Relaxed structures: CoPdGe2

Biaxial strain was applied to CoPdGe2 in the (001) plane. Positive strain is tensile. The atoms and the rest of the lattice relaxed, so that the only stress is the imposed one.

CoPdGe2 (P21), relaxed in PBEsol (Quantum ESPRESSO):
{"group": "P2_1", "cell": {"a": 4.76, "b": 4.726, "c": 4.917, "beta": 90.0}, "sites": [["Co", "2a", 0.1265, 0.1397, 0.1236], ["Ge", "2a", 0.09, 0.658, 0.312], ["Ge", "2a", 0.4007, 0.8366, 0.854], ["Pd", "2a", 0.3838, 0.3657, 0.6286]]}

CoPdGe2 (P21), -1% biaxial strain in the (001) plane, relaxed in PBEsol (Quantum ESPRESSO):
{"group": "P2_1", "cell": {"a": 4.712, "b": 4.679, "c": 5.022, "beta": 90.48}, "sites": [["Co", "2a", 0.128, 0.6408, 0.1185], ["Ge", "2a", 0.0956, 0.159, 0.3058], ["Ge", "2a", 0.3989, 0.3354, 0.8518], ["Pd", "2a", 0.3808, 0.8649, 0.6252]]}

CoPdGe2 (P21), -2% biaxial strain in the (001) plane, relaxed in PBEsol (Quantum ESPRESSO):
{"group": "P2_1", "cell": {"a": 4.665, "b": 4.631, "c": 5.122, "beta": 90.83}, "sites": [["Co", "2a", 0.1275, 0.6408, 0.1168], ["Ge", "2a", 0.0992, 0.1586, 0.3008], ["Ge", "2a", 0.397, 0.3351, 0.8504], ["Pd", "2a", 0.3789, 0.8654, 0.6224]]}

CoPdGe2 (P21), -3% biaxial strain in the (001) plane, relaxed in PBEsol (Quantum ESPRESSO):
{"group": "P2_1", "cell": {"a": 4.617, "b": 4.584, "c": 5.226, "beta": 91.15}, "sites": [["Co", "2a", 0.1255, 0.6398, 0.1174], ["Ge", "2a", 0.1011, 0.1574, 0.2965], ["Ge", "2a", 0.3955, 0.3358, 0.8495], ["Pd", "2a", 0.3778, 0.867, 0.6196]]}

CoPdGe2 (P21), -3% biaxial strain in the (001) plane, other dimensions held, relaxed in PBEsol (Quantum ESPRESSO):
{"group": "P2_1", "cell": {"a": 4.618, "b": 4.584, "c": 4.917, "beta": 90.0}, "sites": [["Co", "2a", 0.116, 0.1454, 0.1342], ["Ge", "2a", 0.0904, 0.6529, 0.3135], ["Ge", "2a", 0.3966, 0.8396, 0.856], ["Pd", "2a", 0.3904, 0.3621, 0.633]]}
